Relaxed structures: Ti2N

One point defect at a time was put into Ti2N: N vacancy; Ti vacancy; Ti interstitial. The perfect cell has 27 atoms. Its lattice was held, and the atoms relaxed.

Ti2N (P-3m1), relaxed in r2SCAN+rVV10:
{"group": "P-3m1", "cell": {"a": 2.984, "c": 4.769}, "sites": [["N", "1a", 0, 0, 0], ["Ti", "2d", "1/3", "2/3", 0.247]]}

A neutral N vacancy in Ti2N (P-3m1), 27-atom cell, relaxed in r2SCAN:
{"group": "R-3m", "cell": {"a": 8.975, "c": 14.336}, "sites": [["N", "6c", 0, 0, 0.3338], ["N", "18f", 0, 0.3324, 0], ["Ti", "18h", 0.1043, 0.5522, 0.5808], ["Ti", "18h", 0.1086, 0.5543, 0.2518], ["Ti", "18h", 0.1105, 0.221, 0.2519]]}

A neutral N vacancy in Ti2N (P-3m1), 27-atom cell, relaxed in PBEsol:
{"group": "R-3m", "cell": {"a": 8.914, "c": 14.233}, "sites": [["N", "6c", 0, 0, 0.3339], ["N", "18f", 0, 0.3321, 0], ["Ti", "18h", 0.1046, 0.5523, 0.5811], ["Ti", "18h", 0.1086, 0.5543, 0.2524], ["Ti", "18h", 0.1105, 0.2211, 0.2526]]}

A neutral N vacancy in Ti2N (P-3m1), 27-atom cell, relaxed in r2SCAN+rVV10:
{"group": "R-3m", "cell": {"a": 8.952, "c": 14.307}, "sites": [["N", "6c", 0, 0, 0.3337], ["N", "18f", 0, 0.3323, 0], ["Ti", "18h", 0.1048, 0.5524, 0.5806], ["Ti", "18h", 0.1087, 0.5543, 0.2517], ["Ti", "18h", 0.1106, 0.2211, 0.2515]]}

A neutral Ti vacancy in Ti2N (P-3m1), 27-atom cell, relaxed in r2SCAN:
{"group": "R3m", "cell": {"a": 8.975, "c": 14.336}, "sites": [["N", "9b", 0.1001, 0.55, 0.5518], ["N", "9b", 0.1075, 0.5537, 0.224], ["N", "9b", 0.1104, 0.5552, 0.889], ["Ti", "3a", 0, 0, 0.3037], ["Ti", "3a", 0, 0, 0.6386], ["Ti", "9b", 0.2155, 0.1078, 0.811], ["Ti", "9b", 0.2192, 0.1096, 0.4737], ["Ti", "9b", 0.2197, 0.1099, 0.1404], ["Ti", "18c", 0.0051, 0.3359, 0.9695]]}

A neutral Ti vacancy in Ti2N (P-3m1), 27-atom cell, relaxed in PBEsol:
{"group": "R3m", "cell": {"a": 8.914, "c": 14.233}, "sites": [["N", "9b", 0.1018, 0.5509, 0.5524], ["N", "9b", 0.1078, 0.5539, 0.2241], ["N", "9b", 0.1107, 0.5553, 0.8886], ["Ti", "3a", 0, 0, 0.3032], ["Ti", "3a", 0, 0, 0.6381], ["Ti", "9b", 0.216, 0.108, 0.8116], ["Ti", "9b", 0.219, 0.1095, 0.1399], ["Ti", "9b", 0.2197, 0.1098, 0.4746], ["Ti", "18c", 0.0054, 0.3355, 0.9691]]}

A neutral Ti vacancy in Ti2N (P-3m1), 27-atom cell, relaxed in r2SCAN+rVV10:
{"group": "R3m", "cell": {"a": 8.952, "c": 14.307}, "sites": [["N", "9b", 0.1004, 0.5502, 0.5519], ["N", "9b", 0.1076, 0.5538, 0.224], ["N", "9b", 0.1104, 0.5552, 0.889], ["Ti", "3a", 0, 0, 0.3037], ["Ti", "3a", 0, 0, 0.6389], ["Ti", "9b", 0.2157, 0.1079, 0.8108], ["Ti", "9b", 0.2193, 0.1096, 0.4735], ["Ti", "9b", 0.2199, 0.1099, 0.1401], ["Ti", "18c", 0.0051, 0.3358, 0.9699]]}

A neutral Ti interstitial in Ti2N (P-3m1), 27-atom cell, relaxed in r2SCAN:
{"group": "R-3m", "cell": {"a": 8.975, "c": 14.336}, "sites": [["N", "3b", 0, 0, 0.5], ["N", "6c", 0, 0, 0.1572], ["N", "18g", 0, 0.334, 0.5], ["Ti", "3a", 0, 0, 0], ["Ti", "18h", 0.0847, 0.5424, 0.7567], ["Ti", "18h", 0.1088, 0.2175, 0.4147], ["Ti", "18h", 0.1096, 0.2192, 0.752]]}

A neutral Ti interstitial in Ti2N (P-3m1), 27-atom cell, relaxed in PBEsol:
{"group": "R-3m", "cell": {"a": 8.914, "c": 14.233}, "sites": [["N", "3b", 0, 0, 0.5], ["N", "6c", 0, 0, 0.1571], ["N", "18g", 0, 0.3336, 0.5], ["Ti", "3a", 0, 0, 0], ["Ti", "18h", 0.0854, 0.5427, 0.7567], ["Ti", "18h", 0.109, 0.2181, 0.4153], ["Ti", "18h", 0.1095, 0.219, 0.753]]}

A neutral Ti interstitial in Ti2N (P-3m1), 27-atom cell, relaxed in r2SCAN+rVV10:
{"group": "R-3m", "cell": {"a": 8.952, "c": 14.307}, "sites": [["N", "3b", 0, 0, 0.5], ["N", "6c", 0, 0, 0.1572], ["N", "18g", 0, 0.3339, 0.5], ["Ti", "3a", 0, 0, 0], ["Ti", "18h", 0.0847, 0.5423, 0.7565], ["Ti", "18h", 0.1087, 0.2175, 0.4144], ["Ti", "18h", 0.1096, 0.2193, 0.7518]]}
